Relaxed structures: Pb7S4Se3

In Pb7S4Se3, one Se atom in 6 (site 2 of 3) was replaced by As, Te or I. All runs used one cell of 28 atoms, in which the atoms and the lattice relaxed.

As substituting for Se (site 2 of 3) in Pb7S4Se3 (P1), 1 in 6, relaxed in PBEsol:
28
Lattice="0.4247 -4.236 -4.2146 0.4154 4.2197 -4.1992 20.5669 -2.1292 4.2124" pbc="T T T"
Pb 0.975 -0.016 -8.211
Se 0.776 -2.129 -6.108
Se 0.798 2.102 -6.101
Pb 3.786 -2.129 -5.805
S 6.674 -2.143 -5.499
Pb 9.579 -2.128 -5.222
Se 12.602 -2.143 -4.902
Pb 15.665 -2.136 -4.6
S 18.584 -2.15 -4.292
Pb 0.572 -0.008 -4.003
S 3.527 -4.233 -3.716
S 3.522 -0.003 -3.71
Pb 6.446 -4.237 -3.418
Pb 6.475 -0.014 -3.403
S 9.375 -4.239 -3.12
S 9.365 -0.014 -3.111
Pb 12.287 -4.25 -2.816
Pb 12.371 -0.027 -2.795
Se 15.345 -4.248 -2.51
As 15.361 -0.012 -2.509
Pb 18.353 -4.248 -2.207
Pb 18.328 -0.026 -2.196
Pb 3.355 -2.12 -1.599
S 6.261 -2.135 -1.292
Pb 9.153 -2.119 -1.017
Se 12.172 -2.15 -0.681
Pb 15.244 -2.126 -0.395
S 18.172 -2.123 -0.104

Te substituting for Se (site 2 of 3) in Pb7S4Se3 (P1), 1 in 6, relaxed in PBEsol:
28
Lattice="0.4327 -4.2755 -4.2462 0.4297 4.2736 -4.2446 20.6265 -2.1439 4.2059" pbc="T T T"
Pb 1.063 -0.005 -8.277
Se 0.786 -2.121 -6.179
Se 0.82 2.155 -6.174
Pb 3.823 -2.187 -5.824
S 6.689 -2.12 -5.59
Pb 9.622 -2.181 -5.248
Se 12.62 -2.136 -4.985
Pb 15.782 -2.157 -4.648
S 18.683 -2.11 -4.402
Pb 0.614 -0.003 -4.035
S 3.552 -4.237 -3.776
S 3.527 0.04 -3.781
Pb 6.513 -4.318 -3.416
Pb 6.459 -0.041 -3.422
S 9.411 -4.245 -3.186
S 9.324 0.031 -3.198
Pb 12.396 -4.29 -2.85
Pb 12.198 -0.019 -2.865
Se 15.41 -4.271 -2.566
Te 15.31 0.037 -2.606
Pb 18.439 -4.332 -2.213
Pb 18.508 -0.057 -2.208
Pb 3.409 -2.185 -1.577
S 6.267 -2.128 -1.334
Pb 9.194 -2.174 -1.009
Se 12.189 -2.135 -0.74
Pb 15.353 -2.115 -0.448
S 18.25 -2.104 -0.164

I substituting for Se (site 2 of 3) in Pb7S4Se3 (P1), 1 in 6, relaxed in PBEsol:
28
Lattice="0.429 -4.2819 -4.2604 0.4462 4.2774 -4.2541 20.6641 -2.0944 4.1888" pbc="T T T"
Pb 1.122 -0.004 -8.298
Se 0.825 -2.141 -6.179
Se 0.855 2.139 -6.174
Pb 3.838 -2.135 -5.883
S 6.721 -2.153 -5.574
Pb 9.607 -2.119 -5.317
Se 12.697 -2.133 -4.992
Pb 15.858 -2.116 -4.69
S 18.718 -2.109 -4.408
Pb 0.64 -0.004 -4.043
S 3.561 -4.271 -3.765
S 3.53 0.01 -3.77
Pb 6.515 -4.264 -3.476
Pb 6.418 0.004 -3.472
S 9.434 -4.268 -3.177
S 9.315 0.029 -3.208
Pb 12.355 -4.26 -2.888
Pb 12.043 0.025 -2.923
Se 15.468 -4.247 -2.584
I 15.311 0.048 -2.616
Pb 18.514 -4.252 -2.273
Pb 18.697 0.024 -2.25
Pb 3.45 -2.134 -1.621
S 6.275 -2.124 -1.344
Pb 9.179 -2.117 -1.061
Se 12.236 -2.119 -0.749
Pb 15.398 -2.095 -0.455
S 18.257 -2.095 -0.168
